Computed properties of NaGa2 (I4/mmm)

This crystal was modelled from NaIn2 (Fmmm; itself made from In by substitution) by replacing In by Ga.

Structure relaxed by PBEsol in the program VASP. Relaxed separately: the machine-learned potential MACE-MPA-0.

Computing times, on virtual CPUs of a shared server
Method | k-points | One run
PBEsol (VASP) | 12×12×12 | 40 s on 1 CPU
r2SCAN (VASP) | 12×12×12 | 4.1 min on 1 CPU
MACE-MPA-0 | n/a | under 1 s on 1 CPU
One run is the wall time to compute the 3-atom cell from scratch, at fixed geometry with those k-points, plus any analysis of its bands, orbitals and charges, which differs between methods.

The density of states is a broadened average over interpolated bands, and can be 20% or more from the value at the Fermi level itself. PBEsol: This metal's shear constants change too much with the k-mesh or smearing to give. The Fermi velocity is from interpolated bands, which at times puts it 10 to 20% too low.

data_NaGa2
_symmetry_space_group_name_H-M 'I4/mmm'
_symmetry_Int_Tables_number 139
_cell_length_a 2.943
_cell_length_b 2.943
_cell_length_c 13.518
_cell_angle_alpha 90
_cell_angle_beta 90
_cell_angle_gamma 90
loop_
_atom_site_label
_atom_site_fract_x
_atom_site_fract_y
_atom_site_fract_z
Na1 0 0 0
Ga1 0 0 0.3234

Property | Method and value
Formation energy (eV/atom) | PBEsol gives −0.053, MACE-MPA-0 gives −0.074
Volume per atom (Å³) | PBEsol gives 19.52, MACE-MPA-0 gives 20.96
Bulk modulus (GPa) | PBEsol gives 37, MACE-MPA-0 gives 26
Density of states at E_F (states/eV per atom) | PBEsol gives 0.28
Highest phonon at Γ (cm⁻¹) | PBEsol gives 178, MACE-MPA-0 gives 158
Mean Fermi velocity (10⁵ m/s) | PBEsol gives 9.7

It has no band gap in PBEsol, and the states at the Fermi level are mainly Ga p and Ga s.

At 0 K, PBEsol finds no imaginary vibration at the zone centre, though MACE-MPA-0 finds a vibration that is very soft or unstable.